LiCd5Ag6Sn4 (Fmm2)

LiCd5Ag6Sn4 was built from Li3Ag3Sn2 (Pmm2; itself made from Ag3Sn by substitution) by replacing 83.3% of the Li by Cd in an ordered pattern.

VASP relaxed the cell in PBE, with PBE PAW potentials (Li_sv, Ag, Cd, Sn_d), a 520 eV cutoff, Gaussian smearing of 0.1 eV. A copy was also relaxed with the machine-learned potential PET-MAD-S 1.6.

Computing times, on virtual CPUs of a shared server
Method | k-points | One run
PBE (VASP) | 5×5×5 | 3.1 min on 8 CPUs
PET-MAD-S 1.6 | n/a | under 1 s on 1 CPU
One run is the wall time to compute the 16-atom cell from scratch, at fixed geometry with those k-points, plus any analysis of its bands, orbitals and charges, which differs between methods.

The density of states is a broadened average over interpolated bands, and can be 20% or more from the value at the Fermi level itself.

The crystal is orthorhombic (Fmm2). Its primitive cell in extended XYZ format, in Å:
16
Lattice="-4.7877 0 -5.8648 4.7877 0 -5.8648 4.7877 -6.1036 0" pbc="T T T"
Cd 0 -3.052 -4.246
Cd 4.788 -4.564 -6.679
Cd 0 -4.592 -6.83
Cd 4.788 -1.54 -6.679
Cd 0 -1.512 -6.83
Li 4.788 -3.052 -4.038
Ag 2.394 0 -7.57
Ag -2.394 0 -7.57
Ag 2.428 -4.595 -4.905
Ag 7.147 -4.595 -4.905
Ag 2.428 -1.509 -4.905
Ag -2.428 -1.509 -4.905
Sn 0 -0.038 -9.672
Sn 4.788 -6.066 -3.807
Sn 2.383 -3.052 -2.216
Sn 2.405 -3.052 -8.081

At 0 K, PET-MAD-S 1.6 finds no imaginary vibration at the zone centre.

Method | Formation energy (eV/atom) | Volume per atom (Å³) | Bulk modulus (GPa) | Density of states within 0.4 eV of E_F (states/eV per atom)
PBE | −0.016 | 21.42 | n/a | 0.34
PET-MAD-S 1.6 | 0.005 | 20.44 | 60 | n/a

It has no band gap in PBE.